Relaxed structures: Ta3Mo5

Films of Ta3Mo5 with (100) faces were cut to different thicknesses. Each has the bulk's composition, and bare surfaces. Indices refer to the conventional cell of the ordered crystal (I4/mmm). On the cubic axes of the simpler crystal in which Mo and Ta aren't told apart, (100) is of the type {110}. The in-plane lattice was held at the bulk's, and all atoms relaxed.

Ta3Mo5 (I4/mmm), relaxed in PBEsol:
{"group": "I4/mmm", "cell": {"a": 4.497, "c": 12.716}, "sites": [["Mo", "2b", 0, 0, 0.5], ["Mo", "8g", 0, 0.5, 0.1236], ["Ta", "2a", 0, 0, 0], ["Ta", "4e", 0, 0, 0.2492]]}

The (100) surface of Ta3Mo5 (I4/mmm), 4.5 Å film, relaxed in r2SCAN:
16
Lattice="12.7983 0 0 0 4.5259 0 0 0 15.2484" pbc="T T F"
Ta 6.399 2.263 6.444
Mo 4.785 0 6.517
Mo 8.014 0 6.517
Mo 1.55 0 6.634
Mo 11.248 0 6.634
Ta 3.191 2.263 6.569
Ta 9.608 2.263 6.569
Mo 0 2.263 6.78
Mo 6.399 0 8.468
Mo 4.849 2.263 8.614
Mo 7.949 2.263 8.614
Ta 3.208 0 8.679
Ta 9.59 0 8.679
Mo 1.615 2.263 8.731
Mo 11.184 2.263 8.731
Ta 0 0 8.804

The (100) surface of Ta3Mo5 (I4/mmm), 4.5 Å film, relaxed in PBEsol:
16
Lattice="12.7165 0 0 0 4.4967 0 0 0 15.2484" pbc="T T F"
Mo 4.749 0 6.53
Mo 7.968 0 6.53
Ta 6.358 2.248 6.452
Mo 1.54 0 6.646
Mo 11.176 0 6.646
Ta 3.163 2.248 6.567
Ta 9.554 2.248 6.567
Mo 0 2.248 6.779
Mo 6.358 0 8.469
Mo 4.818 2.248 8.602
Mo 7.899 2.248 8.602
Ta 3.196 0 8.682
Ta 9.521 0 8.682
Mo 1.609 2.248 8.719
Mo 11.107 2.248 8.719
Ta 0 0 8.796

The (100) surface of Ta3Mo5 (I4/mmm), 6.7 Å film, relaxed in r2SCAN:
24
Lattice="12.7983 0 0 0 4.5259 0 0 0 17.4967" pbc="T T F"
Mo 1.567 0 6.527
Mo 4.821 0 6.532
Mo 7.977 0 6.532
Mo 11.231 0 6.527
Ta 3.219 2.263 6.53
Ta 6.399 2.263 6.527
Ta 9.579 2.263 6.53
Mo 0 2.263 6.628
Ta 0 0 8.748
Ta 3.188 0 8.748
Mo 6.399 0 8.748
Ta 9.611 0 8.748
Mo 1.593 2.263 8.748
Mo 4.812 2.263 8.748
Mo 7.987 2.263 8.748
Mo 11.206 2.263 8.748
Mo 0 2.263 10.869
Mo 1.567 0 10.969
Mo 4.821 0 10.965
Mo 7.977 0 10.965
Mo 11.231 0 10.969
Ta 3.219 2.263 10.967
Ta 6.399 2.263 10.97
Ta 9.579 2.263 10.967

The (100) surface of Ta3Mo5 (I4/mmm), 6.7 Å film, relaxed in PBEsol:
24
Lattice="12.7165 0 0 0 4.4967 0 0 0 17.4967" pbc="T T F"
Mo 1.555 0 6.549
Mo 11.162 0 6.549
Ta 3.191 2.248 6.537
Ta 6.358 2.248 6.543
Ta 9.525 2.248 6.537
Mo 4.787 0 6.557
Mo 7.929 0 6.557
Mo 0 2.248 6.639
Ta 0 0 8.748
Ta 3.171 0 8.748
Mo 6.358 0 8.748
Ta 9.546 0 8.748
Mo 1.586 2.248 8.748
Mo 4.779 2.248 8.748
Mo 7.938 2.248 8.748
Mo 11.13 2.248 8.748
Mo 1.555 0 10.948
Mo 4.787 0 10.94
Mo 7.929 0 10.94
Mo 11.162 0 10.948
Mo 0 2.248 10.858
Ta 3.191 2.248 10.96
Ta 6.358 2.248 10.953
Ta 9.525 2.248 10.96

The (100) surface of Ta3Mo5 (I4/mmm), 9.0 Å film, relaxed in r2SCAN:
32
Lattice="12.7983 0 0 0 4.5259 0 0 0 19.7451" pbc="T T F"
Mo 1.565 0 6.539
Mo 4.809 0 6.515
Mo 7.989 0 6.515
Mo 11.233 0 6.539
Ta 6.399 2.263 6.501
Ta 3.201 2.263 6.552
Ta 9.598 2.263 6.552
Mo 0 2.263 6.672
Ta 3.188 0 8.727
Mo 6.399 0 8.677
Ta 9.61 0 8.727
Mo 4.816 2.263 8.716
Mo 7.982 2.263 8.716
Ta 0 0 8.779
Mo 1.585 2.263 8.755
Mo 11.213 2.263 8.755
Mo 1.583 0 11.029
Mo 4.814 0 10.99
Mo 7.984 0 10.99
Mo 11.215 0 11.029
Ta 3.211 2.263 11.018
Ta 6.399 2.263 10.966
Ta 9.587 2.263 11.018
Mo 0 2.263 11.068
Mo 6.399 0 13.073
Ta 0 0 13.244
Ta 3.198 0 13.193
Ta 9.6 0 13.193
Mo 1.59 2.263 13.23
Mo 4.834 2.263 13.206
Mo 7.964 2.263 13.206
Mo 11.208 2.263 13.23

The (100) surface of Ta3Mo5 (I4/mmm), 9.0 Å film, relaxed in PBEsol:
32
Lattice="12.7165 0 0 0 4.4967 0 0 0 19.7451" pbc="T T F"
Mo 4.777 0 6.549
Mo 7.939 0 6.549
Ta 6.358 2.248 6.527
Mo 1.554 0 6.57
Mo 11.162 0 6.57
Ta 3.176 2.248 6.566
Ta 9.541 2.248 6.566
Mo 0 2.248 6.69
Ta 3.171 0 8.737
Mo 6.358 0 8.689
Ta 9.546 0 8.737
Mo 4.783 2.248 8.727
Mo 7.934 2.248 8.727
Ta 0 0 8.787
Mo 1.577 2.248 8.763
Mo 11.14 2.248 8.763
Mo 1.576 0 11.018
Mo 4.781 0 10.982
Mo 7.935 0 10.982
Mo 11.141 0 11.018
Ta 3.187 2.248 11.008
Ta 6.358 2.248 10.958
Ta 9.529 2.248 11.008
Mo 0 2.248 11.056
Mo 6.358 0 13.055
Ta 0 0 13.218
Ta 3.183 0 13.179
Ta 9.534 0 13.179
Mo 1.581 2.248 13.196
Mo 4.804 2.248 13.175
Mo 7.913 2.248 13.175
Mo 11.135 2.248 13.196

The (100) surface of Ta3Mo5 (I4/mmm), 11.2 Å film, relaxed in r2SCAN:
40
Lattice="12.7983 0 0 0 4.5259 0 0 0 21.9934" pbc="T T F"
Mo 1.57 0 6.52
Mo 4.814 0 6.51
Mo 7.984 0 6.51
Mo 11.228 0 6.52
Ta 3.208 2.263 6.537
Ta 6.399 2.263 6.51
Ta 9.59 2.263 6.537
Mo 0 2.263 6.632
Ta 3.189 0 8.732
Mo 6.399 0 8.717
Ta 9.609 0 8.732
Mo 1.587 2.263 8.729
Mo 4.82 2.263 8.719
Mo 7.979 2.263 8.719
Mo 11.212 2.263 8.729
Ta 0 0 8.751
Mo 1.586 0 10.997
Mo 4.823 0 10.997
Mo 7.975 0 10.997
Mo 11.213 0 10.997
Mo 0 2.263 10.997
Ta 3.22 2.263 10.997
Ta 6.399 2.263 10.997
Ta 9.578 2.263 10.997
Ta 0 0 13.243
Ta 3.189 0 13.261
Mo 6.399 0 13.276
Ta 9.609 0 13.261
Mo 1.587 2.263 13.264
Mo 4.82 2.263 13.275
Mo 7.979 2.263 13.275
Mo 11.212 2.263 13.264
Mo 0 2.263 15.361
Mo 1.57 0 15.474
Mo 4.814 0 15.484
Mo 7.984 0 15.484
Mo 11.228 0 15.474
Ta 3.208 2.263 15.456
Ta 6.399 2.263 15.484
Ta 9.59 2.263 15.456

The (100) surface of Ta3Mo5 (I4/mmm), 11.2 Å film, relaxed in PBEsol:
40
Lattice="12.7165 0 0 0 4.4967 0 0 0 21.9934" pbc="T T F"
Ta 6.358 2.248 6.539
Mo 1.558 0 6.559
Mo 4.782 0 6.554
Mo 7.934 0 6.554
Mo 11.159 0 6.559
Ta 3.184 2.248 6.558
Ta 9.533 2.248 6.558
Mo 0 2.248 6.66
Ta 3.173 0 8.747
Mo 6.358 0 8.731
Ta 9.544 0 8.747
Mo 1.579 2.248 8.745
Mo 4.787 2.248 8.735
Mo 7.929 2.248 8.735
Mo 11.137 2.248 8.745
Ta 0 0 8.766
Mo 1.576 0 10.997
Mo 4.791 0 10.997
Mo 7.926 0 10.997
Mo 11.14 0 10.997
Mo 0 2.248 10.997
Ta 3.195 2.248 10.997
Ta 6.358 2.248 10.997
Ta 9.522 2.248 10.997
Ta 0 0 13.228
Ta 3.173 0 13.247
Ta 9.544 0 13.247
Mo 1.579 2.248 13.249
Mo 11.137 2.248 13.249
Mo 6.358 0 13.262
Mo 4.787 2.248 13.259
Mo 7.929 2.248 13.259
Mo 0 2.248 15.333
Mo 1.558 0 15.435
Mo 4.782 0 15.439
Mo 7.934 0 15.439
Mo 11.159 0 15.435
Ta 3.184 2.248 15.436
Ta 9.533 2.248 15.436
Ta 6.358 2.248 15.455
